Magnetic moments of LiGd5Te8 (I-4)

The starting structure is that of Pr5AgSe8 (I-4), with Pr replaced by Gd, Ag replaced by Li, and Se replaced by Te.

VASP relaxed the atoms and the lattice in PBE+U, with PBE PAW potentials (Li_sv, Te, Gd), a 520 eV cutoff, Gaussian smearing of 0.05 eV, U = 6 eV on Gd f and 3×3×2 k-points along the computed cell's own vectors. The spins are collinear and spin–orbit coupling is left out, so no moment has an orbital part. An atom's moment is the part within a sphere round it, so the atoms' moments needn't add up to the cell's. In a test, a search of spin orders like the one below ended with antiparallel spins for three in four known antiferromagnets, and with parallel ones for seven in eight ferromagnets.

Computing times, on virtual CPUs of a shared server
Method | k-points | Work | Runs | Total CPU time
PBE+U (VASP) | 3×3×2 | 1 cell of 28 atoms, relaxed | 8 | 80 h
A total includes any relaxation, mostly from another method's geometry, and further runs for band edges, spin states, other properties or references, whose cells and meshes can differ.

The PBE+U formation energy is against the pure elements, each relaxed by the same method. It includes the fitted corrections of Wang et al. (2021) that the Materials Project uses: −0.422 eV for each Te. In a test on known compounds, such values lay typically 0.05 eV per atom from measured enthalpies, and over 0.18 in one case of ten. It doesn't show whether the crystal is stable against other compounds.

Net spin moment of the 28-atom cell: PBE+U gives 0.00 μB
Formation energy: PBE+U gives −1.566 eV/atom
Volume: PBE+U gives 29.68 Å³ per atom

In PBE+U the state given has antiparallel spins that cancel, and a gap at the computed k-points. Its spins started with sizes of 7 μB on Gd. The cell was doubled to hold this order. The crystal was first relaxed from a start with parallel spins, and two other patterns of signs were then tried at that geometry. The lower lay 3 meV per atom of Gd below the first state, so it was relaxed in its turn and is the one given. The first had parallel spins, with a net moment of 70.00 μB for this cell. So small a difference leaves the true order open. The relaxation kept the symmetry of the atoms and their starting spins. Any distortions of under 0.02 Å were then averaged out.

The crystal is tetragonal (I-4). Its 28-atom cell in POSCAR format:
LiGd5Te8
1.0
-4.6748 4.6748 -4.7528
4.6748 -4.6748 -4.7528
-9.3497 -9.3497 0
Li Te Gd
2 16 10
Direct
0.5 0.5 0
0 0 0.5
0.8306 0.0742 0.694
0.2416 0.8536 0.6218
0.8138 0.5608 0.5539
0.2588 0.3666 0.6265
0.8666 0.7588 0.8735
0.3536 0.7416 0.8782
0.5742 0.3306 0.806
0.0608 0.3138 0.9461
0.3306 0.5742 0.194
0.7416 0.3536 0.1218
0.3138 0.0608 0.0539
0.7588 0.8666 0.1265
0.3666 0.2588 0.3735
0.8536 0.2416 0.3782
0.0742 0.8306 0.306
0.5608 0.8138 0.4461
0.1944 0.0636 0.81
0.681 0.061 0.9346
0.5636 0.6944 0.69
0.561 0.181 0.5654
0 0.5 0.75
0.6944 0.5636 0.31
0.181 0.561 0.4346
0.0636 0.1944 0.19
0.061 0.681 0.0654
0.5 0 0.25

Spin moments in μB, in the same order of atoms:
PBE+U: 0.00 0.00 −0.05 −0.03 −0.02 −0.03 −0.03 −0.03 −0.05 −0.02 0.05 0.03 0.02 0.03 0.03 0.03 0.05 0.02 6.90 6.90 6.90 6.90 6.89 −6.90 −6.90 −6.90 −6.90 −6.89